Relaxed structures: Sn3GeSSe7

In Sn3GeSSe7, one Se atom in 21 (site 6 of 7) was replaced by P, Sb or Te. All runs used one cell of 36 atoms, in which the atoms and the lattice relaxed.

Sn3GeSSe7 (Cm), relaxed in r2SCAN+D3(BJ):
{"group": "Cm", "cell": {"a": 13.939, "b": 3.751, "c": 12.98, "beta": 117.68}, "sites": [["Ge", "2a", 0.4993, 0, 0.7521], ["S", "2a", 0.3887, 0, 0.8511], ["Se", "2a", 0.1222, 0.5, 0.6539], ["Se", "2a", 0.1237, 0, 0.886], ["Se", "2a", 0.1259, 0, 0.399], ["Se", "2a", 0.1285, 0.5, 0.1456], ["Se", "2a", 0.3688, 0, 0.3529], ["Se", "2a", 0.3704, 0.5, 0.0958], ["Se", "2a", 0.3758, 0.5, 0.6169], ["Sn", "2a", 0.0016, 0, 0.9946], ["Sn", "2a", 0.4965, 0.5, 0.5036], ["Sn", "2a", 0.4985, 0, 0.2484]]}

Sn3GeSSe7 (Cm), relaxed in r2SCAN+D3(BJ)-ATM:
{"group": "Cm", "cell": {"a": 14.03, "b": 3.753, "c": 12.989, "beta": 117.46}, "sites": [["Ge", "2a", 0.4995, 0, 0.7522], ["S", "2a", 0.3898, 0, 0.8518], ["Se", "2a", 0.121, 0.5, 0.6531], ["Se", "2a", 0.1228, 0, 0.8855], ["Se", "2a", 0.1248, 0, 0.3984], ["Se", "2a", 0.1276, 0.5, 0.1453], ["Se", "2a", 0.3696, 0, 0.3533], ["Se", "2a", 0.3715, 0.5, 0.0963], ["Se", "2a", 0.3768, 0.5, 0.6176], ["Sn", "2a", 0.0019, 0, 0.9948], ["Sn", "2a", 0.4963, 0.5, 0.5034], ["Sn", "2a", 0.4984, 0, 0.2484]]}

Sn3GeSSe7 (Cm), relaxed in HSE06+D3(BJ):
{"group": "Cm", "cell": {"a": 13.466, "b": 3.706, "c": 12.838, "beta": 118.38}, "sites": [["Ge", "2a", 0.4989, 0, 0.7516], ["S", "2a", 0.3842, 0, 0.8486], ["Se", "2a", 0.1268, 0.5, 0.657], ["Se", "2a", 0.1272, 0, 0.8873], ["Se", "2a", 0.1311, 0, 0.4018], ["Se", "2a", 0.1327, 0.5, 0.1475], ["Se", "2a", 0.3649, 0, 0.3509], ["Se", "2a", 0.3659, 0.5, 0.0937], ["Se", "2a", 0.3715, 0.5, 0.6147], ["Sn", "2a", 0.0009, 0, 0.9942], ["Sn", "2a", 0.4972, 0.5, 0.504], ["Sn", "2a", 0.4988, 0, 0.2486]]}

P substituting for Se (site 6 of 7) in Sn3GeSSe7 (Cm), 1 in 21, relaxed in r2SCAN+D3(BJ):
36
Lattice="6.782 5.6487 -0.1579 -6.782 5.6487 0.1579 0.8793 5.6487 11.4547" pbc="T T T"
Sn 6.667 5.649 -0.115
Sn -0.075 3.773 0.061
Sn -0.075 7.524 0.061
Se 4.363 5.649 1.22
Se -2.391 3.776 1.361
Se -2.391 7.521 1.361
S 0.651 1.865 1.678
S 0.673 5.649 1.701
S 0.651 9.432 1.678
Ge 5.348 7.537 2.733
Ge -1.44 5.649 2.883
Ge -1.435 9.409 2.891
Se 3.085 7.577 3.915
Se -3.7 5.649 4.042
Se -3.697 9.369 4.073
Se -0.479 3.755 4.407
Se -0.479 7.543 4.407
Se -0.521 11.297 4.429
Sn 3.99 9.455 5.664
Sn -2.884 11.297 5.748
Sn -2.792 7.491 5.822
Se 1.432 5.649 6.814
Se 1.491 9.429 6.837
Se 1.491 13.166 6.837
P 4.746 11.297 7.315
Se 4.761 7.489 7.356
Se -2.021 9.457 7.514
Sn 2.309 7.536 8.538
Sn 2.465 11.297 8.58
Sn -4.473 9.41 8.696
Se -0.104 7.53 9.767
Se 0.003 11.297 9.768
Se -0.104 15.065 9.767
Se 3.221 9.361 10.338
Se 3.221 13.233 10.338
Se -3.606 11.297 10.44

P substituting for Se (site 6 of 7) in Sn3GeSSe7 (Cm), 1 in 21, relaxed in rVV10:
36
Lattice="6.6711 5.8238 -0.3085 -6.6711 5.8238 0.3085 0.6154 5.8238 11.6574" pbc="T T T"
Sn 6.532 5.824 -0.264
Sn -0.091 3.896 0.07
Sn -0.091 7.751 0.07
Se 4.18 5.824 1.121
Se -2.455 3.905 1.425
Se -2.455 7.742 1.425
S 0.658 1.918 1.707
S 0.693 5.824 1.741
S 0.658 9.73 1.707
Ge 5.22 7.771 2.673
Ge -1.454 5.824 2.975
Ge -1.452 9.701 2.982
Se 2.887 7.834 3.884
Se -3.785 5.824 4.179
Se -3.784 9.637 4.192
Se -0.465 3.869 4.549
Se -0.465 7.778 4.549
Se -0.532 11.648 4.57
Sn 3.817 9.763 5.696
Sn -2.979 11.648 5.894
Sn -2.854 7.709 6.004
Se 1.158 5.824 6.873
Se 1.253 9.734 6.901
Se 1.253 13.561 6.901
Se 4.576 7.713 7.416
P 4.613 11.648 7.396
Se -2.095 9.759 7.724
Sn 2.068 7.771 8.645
Sn 2.265 11.648 8.695
Sn -4.603 9.7 8.953
Se -0.404 7.764 9.92
Se -0.268 11.648 9.925
Se -0.404 15.531 9.92
Se 3.007 9.643 10.511
Se 3.007 13.653 10.511
Se -3.72 11.648 10.751

P substituting for Se (site 6 of 7) in Sn3GeSSe7 (Cm), 1 in 21, relaxed in r2SCAN+D3(BJ)-ATM:
36
Lattice="6.8169 5.6541 -0.1425 -6.8169 5.6541 0.1425 0.9105 5.6541 11.4797" pbc="T T T"
Sn 6.7 5.654 -0.101
Sn -0.078 3.777 0.059
Sn -0.078 7.532 0.059
Se 4.396 5.654 1.237
Se -2.393 3.779 1.362
Se -2.393 7.529 1.362
S 0.65 1.868 1.677
S 0.67 5.654 1.7
S 0.65 9.441 1.677
Ge 5.382 7.544 2.751
Ge -1.442 5.654 2.884
Ge -1.435 9.418 2.894
Se 3.12 7.583 3.938
Se -3.7 5.654 4.047
Se -3.697 9.38 4.08
Se -0.479 3.758 4.409
Se -0.479 7.55 4.409
Se -0.519 11.308 4.432
Sn 4.026 9.461 5.683
Sn -2.791 7.501 5.826
Sn -2.88 11.308 5.757
Se 1.467 5.654 6.836
Se 1.524 9.437 6.86
Se 1.524 13.18 6.86
P 4.774 11.308 7.336
Se 4.797 7.497 7.38
Se -2.02 9.465 7.522
Sn 2.342 7.543 8.561
Sn 2.494 11.308 8.604
Sn -4.475 9.42 8.703
Se -0.074 7.536 9.79
Se 0.031 11.308 9.791
Se -0.074 15.08 9.79
Se 3.251 9.371 10.361
Se -3.609 11.308 10.448
Se 3.251 13.246 10.361

P substituting for Se (site 6 of 7) in Sn3GeSSe7 (Cm), 1 in 21, relaxed in HSE06+D3(BJ):
36
Lattice="6.5321 5.584 -0.2252 -6.5321 5.584 0.2252 0.7293 5.584 11.2786" pbc="T T T"
Sn 6.403 5.584 -0.192
Sn -0.078 3.732 0.065
Sn -0.078 7.436 0.065
Se 4.13 5.584 1.142
Se -2.364 3.744 1.365
Se -2.364 7.423 1.365
S 0.642 1.838 1.657
S 0.678 5.584 1.692
S 0.642 9.33 1.657
Ge 5.117 7.447 2.638
Ge -1.401 5.584 2.871
Ge -1.415 9.305 2.863
Se 2.886 7.511 3.796
Se -3.631 5.584 4.017
Se -3.646 9.241 4.021
Se -0.444 3.702 4.365
Se -0.444 7.466 4.365
Se -0.513 11.168 4.383
Sn 3.666 5.584 5.439
Sn 3.815 9.351 5.553
Sn -2.717 7.401 5.779
Se 1.217 5.584 6.676
Se 1.337 9.342 6.703
Se 1.337 12.994 6.703
Se 4.543 7.384 7.21
P 4.597 11.168 7.201
Se -1.989 9.368 7.435
Sn 2.118 7.451 8.381
Sn 2.323 11.168 8.451
Sn -4.414 9.301 8.606
Se -0.268 7.447 9.594
Se -0.127 11.168 9.606
Se -0.268 14.888 9.594
Se 3.044 9.238 10.181
Se 3.044 13.098 10.181
Se -3.546 11.168 10.331

Sb substituting for Se (site 6 of 7) in Sn3GeSSe7 (Cm), 1 in 21, relaxed in r2SCAN+D3(BJ):
36
Lattice="6.8275 5.6722 -0.1526 -6.8275 5.6722 0.1526 0.8965 5.6722 11.6606" pbc="T T T"
Sn 6.684 5.672 -0.104
Sn -0.063 3.783 0.145
Sn -0.063 7.561 0.145
Se 4.404 5.672 1.285
Se -2.401 3.789 1.424
Se -2.401 7.555 1.424
S 0.71 1.847 1.651
S 0.726 5.672 1.708
S 0.71 9.498 1.651
Ge 5.43 7.588 2.732
Ge -1.422 5.672 2.942
Ge -1.398 9.429 2.885
Se 3.154 7.592 4.059
Se -3.656 5.672 4.165
Se -3.674 9.425 4.212
Se -0.39 3.712 4.373
Se -0.39 7.632 4.373
Se -0.375 11.344 4.396
Sn 4.168 9.468 5.715
Sn -2.606 11.344 5.707
Sn -2.66 7.548 5.868
Se 1.062 5.672 6.986
Se 1.561 9.529 6.954
Se 1.561 13.159 6.954
Se 4.666 7.426 7.493
Se -2.161 9.59 7.646
Sb -1.446 5.672 7.768
Sn 2.206 7.592 8.694
Sn -4.622 9.424 8.846
Sn 1.982 11.344 8.838
Se -0.154 7.642 10.038
Se -0.154 15.046 10.038
Se -0.237 11.344 10.134
Se 3.179 9.479 10.396
Se 3.179 13.21 10.396
Se -3.731 11.344 10.541

Sb substituting for Se (site 6 of 7) in Sn3GeSSe7 (Cm), 1 in 21, relaxed in rVV10:
36
Lattice="6.7506 5.8541 -0.3933 -6.7506 5.8541 0.3933 0.4774 5.8541 11.7531" pbc="T T T"
Sn 6.58 5.854 -0.347
Sn -0.044 3.933 0.181
Sn -0.044 7.775 0.181
Se 4.215 5.854 1.043
Se -2.483 3.929 1.441
Se -2.483 7.779 1.441
S 0.674 1.893 1.697
S 0.674 9.815 1.697
S 0.744 5.854 1.795
Ge 5.267 7.843 2.565
Ge -1.499 5.854 3.043
Ge -1.484 9.719 2.958
Se 2.886 7.827 3.894
Se -3.853 5.854 4.214
Se -3.864 9.735 4.288
Se -0.48 3.803 4.545
Se -0.48 7.905 4.545
Se -0.452 11.708 4.522
Sn 3.825 9.757 5.596
Sn -2.757 11.708 5.849
Sn -2.926 7.805 5.989
Se 0.773 5.854 6.944
Se 1.203 9.836 6.938
Se 1.203 13.58 6.938
Se 4.431 7.659 7.45
Se -2.32 9.903 7.843
Sb -1.66 5.854 7.993
Sn 1.927 7.838 8.712
Sn 1.749 11.708 8.875
Sn -4.823 9.724 9.106
Se -0.586 7.871 10.02
Se -0.586 15.545 10.02
Se -0.579 11.708 10.171
Se 2.875 9.726 10.544
Se 2.875 13.69 10.544
Se -3.996 11.708 10.888

Sb substituting for Se (site 6 of 7) in Sn3GeSSe7 (Cm), 1 in 21, relaxed in r2SCAN+D3(BJ)-ATM:
36
Lattice="6.8656 5.6759 -0.1315 -6.8656 5.6759 0.1315 0.9383 5.6759 11.6988" pbc="T T T"
Sn 6.715 5.676 -0.086
Sn -0.068 3.785 0.141
Sn -0.068 7.566 0.141
Se 4.441 5.676 1.313
Se -2.402 3.794 1.431
Se -2.402 7.557 1.431
S 0.709 1.849 1.647
S 0.709 9.503 1.647
S 0.726 5.676 1.703
Ge 5.471 7.595 2.758
Ge -1.417 5.676 2.948
Ge -1.394 9.433 2.89
Se 3.2 7.598 4.098
Se -3.646 5.676 4.182
Se -3.666 9.43 4.229
Se -0.38 3.716 4.376
Se -0.38 7.636 4.376
Se -0.365 11.352 4.4
Sn -2.593 11.352 5.719
Sn 4.224 9.476 5.753
Sn -2.642 7.552 5.885
Se 1.092 5.676 7.011
Se 1.602 9.537 6.982
Se 1.602 13.166 6.982
Se 4.707 7.428 7.531
Se -2.158 9.599 7.663
Sb -1.418 5.676 7.792
Sn 2.237 7.598 8.723
Sn -4.629 9.43 8.855
Sn 2.007 11.352 8.865
Se -0.123 7.648 10.073
Se -0.123 15.055 10.073
Se -0.208 11.352 10.17
Se 3.213 9.487 10.422
Se 3.213 13.216 10.422
Se -3.737 11.352 10.548

Te substituting for Se (site 6 of 7) in Sn3GeSSe7 (Cm), 1 in 21, relaxed in r2SCAN+D3(BJ):
36
Lattice="7.0118 5.6437 -0.0546 -7.0118 5.6437 0.0546 1.0808 5.6437 11.5359" pbc="T T T"
Sn 6.957 5.644 0.003
Sn -0.052 3.762 0.08
Sn -0.052 7.525 0.08
Se -2.404 3.766 1.334
Se 4.607 5.644 1.276
Se -2.404 7.522 1.334
S 0.664 1.867 1.708
S 0.664 5.644 1.718
S 0.664 9.42 1.708
Ge 5.549 7.521 2.806
Ge -1.472 5.644 2.873
Ge -1.463 9.41 2.861
Se -3.766 5.644 4.022
Se 3.243 7.516 3.96
Se -3.769 9.415 4.015
Se -0.545 3.739 4.397
Se -0.545 7.549 4.397
Se -0.551 11.287 4.418
Sn -2.91 7.553 5.725
Sn 4.102 9.378 5.67
Sn -2.897 11.287 5.747
Se 1.7 5.644 6.92
Se 1.686 9.406 6.936
Se 1.686 13.169 6.936
Se 4.997 7.506 7.415
Se -2.015 9.425 7.47
Te 5.193 11.287 7.515
Sn 2.579 7.531 8.653
Sn -4.433 9.4 8.708
Sn 2.55 11.287 8.687
Se 0.155 7.54 9.879
Se 0.146 11.287 9.881
Se 0.155 15.035 9.879
Se 3.443 9.396 10.431
Se -3.564 11.287 10.447
Se 3.443 13.179 10.431

Te substituting for Se (site 6 of 7) in Sn3GeSSe7 (Cm), 1 in 21, relaxed in rVV10:
36
Lattice="6.8766 5.8092 -0.2223 -6.8766 5.8092 0.2223 0.7855 5.8092 11.7074" pbc="T T T"
Sn 6.802 5.809 -0.159
Sn -0.053 3.878 0.097
Sn -0.053 7.741 0.097
Se 4.403 5.809 1.165
Se -2.466 3.884 1.389
Se -2.466 7.734 1.389
S 0.679 1.915 1.746
S 0.679 9.704 1.746
S 0.69 5.809 1.76
Ge 5.395 7.745 2.725
Ge -1.481 9.682 2.947
Ge -1.492 5.809 2.964
Se 3.017 7.736 3.906
Se -3.859 5.809 4.139
Se -3.86 9.692 4.128
Se -0.538 3.843 4.53
Se -0.538 7.775 4.53
Se -0.546 11.618 4.553
Sn 3.884 9.647 5.654
Sn -2.992 7.781 5.876
Sn -2.96 11.618 5.903
Se 1.424 5.809 6.935
Se 1.407 9.687 6.971
Se 1.407 13.55 6.971
Se 4.79 7.727 7.46
Te 4.994 11.618 7.553
Se -2.087 9.7 7.682
Sn 2.308 7.754 8.733
Sn 2.284 11.618 8.781
Sn -4.569 9.673 8.955
Se -0.174 7.773 10.016
Se -0.17 11.618 10.017
Se -0.174 15.464 10.016
Se 3.2 9.664 10.571
Se 3.2 13.572 10.571
Se -3.687 11.618 10.744

Te substituting for Se (site 6 of 7) in Sn3GeSSe7 (Cm), 1 in 21, relaxed in r2SCAN+D3(BJ)-ATM:
36
Lattice="7.0586 5.6491 -0.0322 -7.0586 5.6491 0.0322 1.1252 5.6491 11.5686" pbc="T T T"
Sn 7 5.649 0.023
Sn -0.057 3.766 0.077
Sn -0.057 7.533 0.077
Se -2.408 3.769 1.335
Se 4.651 5.649 1.299
Se -2.408 7.529 1.335
S 0.661 1.869 1.706
S 0.661 5.649 1.716
S 0.661 9.429 1.706
Ge 5.594 7.528 2.83
Ge -1.473 5.649 2.874
Ge -1.464 9.419 2.862
Se -3.764 5.649 4.03
Se 3.29 7.524 3.99
Se -3.769 9.423 4.022
Se -0.544 3.742 4.399
Se -0.544 7.556 4.399
Se -0.552 11.298 4.42
Sn -2.906 7.561 5.733
Sn 4.153 9.387 5.701
Sn -2.896 11.298 5.754
Se 1.745 5.649 6.952
Se 1.734 9.416 6.966
Se 1.734 13.18 6.966
Se 5.045 7.512 7.446
Se -2.013 9.435 7.478
Te 5.246 11.298 7.547
Sn 2.624 7.538 8.684
Sn -4.435 9.409 8.716
Sn 2.598 11.298 8.718
Se 0.197 7.546 9.907
Se 0.189 11.298 9.909
Se 0.197 15.05 9.907
Se 3.486 9.404 10.464
Se -3.567 11.298 10.457
Se 3.486 13.192 10.464

Te substituting for Se (site 6 of 7) in Sn3GeSSe7 (Cm), 1 in 21, relaxed in HSE06+D3(BJ):
36
Lattice="6.7674 5.5766 -0.1387 -6.7674 5.5766 0.1387 0.9032 5.5766 11.3222" pbc="T T T"
Sn 6.726 5.577 -0.074
Sn -0.037 3.719 0.088
Sn -0.037 7.434 0.088
Se 4.392 5.577 1.184
Se -2.376 3.721 1.326
Se -2.376 7.432 1.326
S 0.672 1.845 1.702
S 0.671 5.577 1.712
S 0.672 9.308 1.702
Ge 5.326 7.433 2.695
Ge -1.452 5.577 2.849
Ge -1.442 9.297 2.834
Se 3.038 7.421 3.815
Se -3.735 5.577 3.955
Se -3.73 9.309 3.953
Se -0.536 3.698 4.355
Se -0.536 7.455 4.355
Se -0.534 11.153 4.373
Sn 3.87 9.267 5.512
Sn -2.898 7.463 5.651
Sn -2.861 11.153 5.681
Se 1.51 5.577 6.745
Se 1.478 9.29 6.761
Se 1.478 13.016 6.761
Se 4.775 7.424 7.249
Te 4.951 11.153 7.338
Se -1.992 9.305 7.388
Sn 2.382 7.444 8.469
Sn 2.34 11.153 8.496
Sn -4.385 9.286 8.607
Se -0.013 7.454 9.69
Se -0.029 11.153 9.692
Se -0.013 14.852 9.69
Se 3.25 9.288 10.226
Se 3.25 13.019 10.226
Se -3.514 11.153 10.33
